Relaxed structures: HgS

In HgS, one Hg atom in 18 was replaced by Cu, Ga or In. All runs used one cell of 36 atoms, in which the atoms and the lattice relaxed.

Cu substituting for Hg in HgS (P63mc), 1 in 18, spin-polarized, relaxed in PBE:
{"group": "R3m", "cell": {"a": 12.59, "c": 20.664}, "sites": [["Cu", "3a", 0, 0, 0.8888], ["Hg", "3a", 0, 0, 0.2237], ["Hg", "3a", 0, 0, 0.5542], ["Hg", "9b", 0.215, 0.1075, 0.0534], ["Hg", "9b", 0.2189, 0.1095, 0.7276], ["Hg", "9b", 0.2208, 0.4416, 0.0545], ["Hg", "18c", 0.0054, 0.3369, 0.5547], ["S", "3a", 0, 0, 0.0016], ["S", "3a", 0, 0, 0.348], ["S", "3a", 0, 0, 0.6796], ["S", "9b", 0.2011, 0.1006, 0.852], ["S", "9b", 0.2214, 0.4428, 0.1805], ["S", "9b", 0.2219, 0.1109, 0.1789], ["S", "18c", 0.0023, 0.3353, 0.3475]]}

Ga substituting for Hg in HgS (P63mc), 1 in 18, relaxed in PBE:
{"group": "R3m", "cell": {"a": 12.681, "c": 20.777}, "sites": [["Ga", "3a", 0, 0, 0.8879], ["Hg", "3a", 0, 0, 0.222], ["Hg", "3a", 0, 0, 0.5547], ["Hg", "9b", 0.218, 0.109, 0.7247], ["Hg", "9b", 0.2202, 0.1101, 0.3904], ["Hg", "9b", 0.2211, 0.4422, 0.7173], ["Hg", "18c", 0.0059, 0.3378, 0.8902], ["S", "3a", 0, 0, 0.0016], ["S", "3a", 0, 0, 0.3462], ["S", "3a", 0, 0, 0.6802], ["S", "9b", 0.2033, 0.1017, 0.8523], ["S", "9b", 0.2208, 0.1104, 0.1762], ["S", "9b", 0.2218, 0.4435, 0.1816], ["S", "18c", 0.0009, 0.3363, 0.0148]]}

In substituting for Hg in HgS (P63mc), 1 in 18, relaxed in PBE:
{"group": "R3m", "cell": {"a": 12.738, "c": 20.854}, "sites": [["Hg", "3a", 0, 0, 0.2221], ["Hg", "3a", 0, 0, 0.5559], ["Hg", "9b", 0.2196, 0.1098, 0.3901], ["Hg", "9b", 0.2199, 0.4398, 0.7202], ["Hg", "9b", 0.2213, 0.1106, 0.7213], ["Hg", "18c", 0.001, 0.329, 0.2233], ["In", "3a", 0, 0, 0.8881], ["S", "3a", 0, 0, 0.0098], ["S", "3a", 0, 0, 0.3465], ["S", "3a", 0, 0, 0.6812], ["S", "9b", 0.217, 0.1085, 0.8489], ["S", "9b", 0.2213, 0.1107, 0.1783], ["S", "9b", 0.222, 0.111, 0.5146], ["S", "18c", 0.0003, 0.3318, 0.3477]]}
